Crystal record: Zn5S3Te2 (I4/mmm)

This crystal was built from Pb5S3Te2 (I4/mmm; itself made from Pb5SeTe4 by substitution) by replacing Pb by Sn, then replacing Sn by Zn.

We optimised the atoms and lattice with plane-wave LDA in VASP, keeping the symmetry. For comparison we relaxed it with the machine-learned potential PET-OMat-S.

Computing times, on virtual CPUs of a shared server
Method | k-points | One run
LDA (VASP) | 7×7×7 | 2.9 min on 1 CPU
PET-OMat-S | n/a | under 1 s on 1 CPU
One run is the wall time to compute the 10-atom cell from scratch, at fixed geometry with those k-points, plus any analysis of its bands, orbitals and charges, which differs between methods.

A machine-learned potential finds that this structure, once disturbed, distorts and gains at least 200 meV per atom. The density of states is a broadened average over interpolated bands, and can be 20% or more from the value at the Fermi level itself. The formation energy's elemental references include the S8 molecule.

data_Zn5S3Te2
_symmetry_space_group_name_H-M 'I4/mmm'
_symmetry_Int_Tables_number 139
_cell_length_a 3.661
_cell_length_b 3.661
_cell_length_c 27.949
_cell_angle_alpha 90
_cell_angle_beta 90
_cell_angle_gamma 90
loop_
_atom_site_label
_atom_site_fract_x
_atom_site_fract_y
_atom_site_fract_z
S1 0 0 0.5
S2 0 0 0.0863
Te1 0 0 0.3067
Zn1 0 0 0.17
Zn2 0 0 0.4127
Zn3 0 0 0

Method | Formation energy (eV/atom) | Volume per atom (Å³) | Density of states at E_F (states/eV per atom)
LDA | −0.391 | 18.73 | 0.15
PET-OMat-S | −0.328 | 20.55 | n/a

It has no band gap in LDA, and the states at the Fermi level are mainly Te p and Zn s.

At 0 K, PET-OMat-S finds it unstable, with imaginary vibration at the zone centre (down to 130i cm⁻¹).